CoAuIn2Al2 (R-3m)

The starting structure is that of PtIn2 (Fm-3m), with Pt replaced by equal parts of Co and Au and half of the In replaced by Al in one ordered arrangement.

The DFT code relaxed the cell in PBE, with the DFT code's soft PAW datasets, plane waves to 420 eV, Gaussian smearing of 0.1 eV. A copy was also relaxed with the machine-learned potential PET-OMat-S and r2SCAN.

Computing times, on virtual CPUs of a shared Intel Xeon (Granite Rapids) server
Method | k-points | One run
PBE | 10×10×10 | 68 s on 1 CPU
r2SCAN | 10×10×10 | 2.3 min on 1 CPU
PET-OMat-S | n/a | under 1 s on 1 CPU
One run is the wall time to compute the 6-atom cell from scratch, at fixed geometry with those k-points, plus any analysis of its bands, orbitals and charges, which differs between methods.

The density of states is a broadened average over interpolated bands, and can be 20% or more from the value at the Fermi level itself. PBE: This metal's shear constants change too much with the k-mesh or smearing to give. The properties listed below are for a state with no moment on Co.

The crystal is trigonal (R-3m). Its primitive cell in JSON:
{"lattice_angstrom": [[2.1068, 3.649, 0.0], [-2.1068, 3.649, 0.0], [0.0, -2.4327, 7.8141]], "species": ["Al", "Al", "Co", "In", "In", "Au"], "fractional": [[0.1428, 0.1428, 0.4283], [0.8572, 0.8572, 0.5717], [0.5, 0.5, 0.5], [0.3926, 0.3926, 0.1779], [0.6074, 0.6074, 0.8221], [0.0, 0.0, 0.0]]}

At 0 K, PBE finds no imaginary vibration at the zone centre.

Property | PBE | PET-OMat-S | r2SCAN
Formation energy (eV/atom) | −0.206 | −0.226 | −0.207
Volume per atom (Å³) | 20.02 | 19.96 | 19.35
Bulk modulus (GPa) | 73 | 71 | n/a
Density of states at E_F (states/eV per atom) | 0.52 | n/a | 0.49
Highest phonon at Γ (cm⁻¹) | 337 | 335 | 344

It has no band gap in PBE.